Relaxed structures: KCdFBrCl

The Br and Cl atoms of KCdFBrCl were arranged in different patterns on the sites that they share. All patterns used one cell of 20 atoms with 8 of these sites, and the atoms and the lattice relaxed.

KCdFBrCl (Pm), Pm order with 57% unlike pairs, relaxed in r2SCAN (VASP):
{"group": "Pm", "cell": {"a": 7.443, "b": 4.045, "c": 9.734, "beta": 111.71}, "sites": [["Br", "1a", 0.194, 0, 0.6674], ["Br", "1a", 0.7167, 0, 0.97], ["Cd", "1a", 0.5666, 0, 0.1879], ["Cd", "1b", 0.4442, 0.5, 0.8189], ["Cl", "1b", 0.3262, 0.5, 0.0418], ["Cl", "1b", 0.7916, 0.5, 0.3383], ["F", "1a", 0.4263, 0, 0.3468], ["F", "1b", 0.5577, 0.5, 0.6432], ["K", "1a", 0.729, 0, 0.595], ["K", "1b", 0.2477, 0.5, 0.3907]]}

KCdFBrCl (Pm), Pm order with 57% unlike pairs, relaxed in PBEsol (GPAW):
{"group": "Pm", "cell": {"a": 7.401, "b": 3.997, "c": 9.701, "beta": 111.62}, "sites": [["Br", "1a", 0.1941, 0, 0.6699], ["Br", "1a", 0.7135, 0, 0.9691], ["Cd", "1a", 0.5658, 0, 0.1867], ["Cd", "1b", 0.4447, 0.5, 0.8199], ["Cl", "1b", 0.328, 0.5, 0.0421], ["Cl", "1b", 0.7917, 0.5, 0.3353], ["F", "1a", 0.426, 0, 0.3461], ["F", "1b", 0.5585, 0.5, 0.6442], ["K", "1a", 0.7287, 0, 0.5928], ["K", "1b", 0.2489, 0.5, 0.3938]]}

KCdFBrCl (P1), relaxed in PBEsol (GPAW):
20
Lattice="0.0411 7.9949 -0.0119 7.3908 -3.9591 -0.3959 -4.2942 -0.0071 -8.7399" pbc="T T T"
Br 1.094 -0.989 -8.774
Cl 0.907 2.999 -8.733
Cd -0.22 1.005 -7.316
Cd -0.197 5.018 -7.316
F 1.44 1.049 -5.93
F 1.44 4.962 -5.916
Cl -1.234 7.025 -5.92
Br -1.397 3.008 -5.847
K 2.835 -0.999 -5.562
K 2.996 2.997 -5.577
K 0.257 1.035 -3.589
K 0.185 5.021 -3.572
Br 4.494 -2.999 -3.282
F 1.676 -0.988 -3.227
Cl 4.414 1.022 -3.243
F 1.719 3.032 -3.222
Cd 3.338 -0.947 -1.846
Cd 3.356 2.984 -1.818
Cl 2.212 1.007 -0.413
Br 2.062 5.048 -0.375

KCdFBrCl (Cm), relaxed in PBEsol (GPAW):
{"group": "Cm", "cell": {"a": 14.686, "b": 7.994, "c": 9.8, "beta": 115.92}, "sites": [["Br", "2a", 0.237, 0, 0.9888], ["Br", "2a", 0.4757, 0.5, 0.6506], ["Br", "4b", 0.0153, 0.2508, 0.0146], ["Cd", "2a", 0.1513, 0, 0.1864], ["Cd", "2a", 0.1514, 0.5, 0.1861], ["Cd", "4b", 0.1021, 0.2542, 0.8176], ["Cl", "2a", 0.2237, 0.5, 0.9834], ["Cl", "2a", 0.4837, 0, 0.6553], ["Cl", "4b", 0.2687, 0.2513, 0.3407], ["F", "2a", 0.0859, 0.5, 0.3455], ["F", "2a", 0.088, 0, 0.3477], ["F", "4b", 0.1662, 0.2484, 0.6573], ["K", "2a", 0.2466, 0.5, 0.6053], ["K", "2a", 0.2542, 0, 0.6075], ["K", "4b", 0.4988, 0.2496, 0.3915]]}

KCdFBrCl (Pm), Pm order with 43% unlike pairs, relaxed in r2SCAN (VASP):
{"group": "Pm", "cell": {"a": 7.461, "b": 4.048, "c": 9.737, "beta": 112.29}, "sites": [["Br", "1a", 0.7391, 0, 0.0332], ["Br", "1b", 0.4566, 0.5, 0.6553], ["Cd", "1a", 0.3721, 0, 0.8187], ["Cd", "1b", 0.6216, 0.5, 0.1883], ["Cl", "1a", 0.5364, 0, 0.331], ["Cl", "1b", 0.2806, 0.5, 0.9684], ["F", "1a", 0.0802, 0, 0.6532], ["F", "1b", 0.9148, 0.5, 0.3541], ["K", "1a", 0.1355, 0, 0.3935], ["K", "1b", 0.863, 0.5, 0.6044]]}

KCdFBrCl (Pm), Pm order with 43% unlike pairs, relaxed in PBEsol (GPAW):
{"group": "Pm", "cell": {"a": 7.416, "b": 3.998, "c": 9.72, "beta": 111.99}, "sites": [["Br", "1a", 0.1974, 0, 0.6598], ["Br", "1b", 0.299, 0.5, 0.0368], ["Cd", "1a", 0.568, 0, 0.1872], ["Cd", "1b", 0.4455, 0.5, 0.8197], ["Cl", "1a", 0.684, 0, 0.965], ["Cl", "1b", 0.7959, 0.5, 0.3268], ["F", "1a", 0.4402, 0, 0.3541], ["F", "1b", 0.5714, 0.5, 0.6528], ["K", "1a", 0.7391, 0, 0.6006], ["K", "1b", 0.2596, 0.5, 0.3974]]}
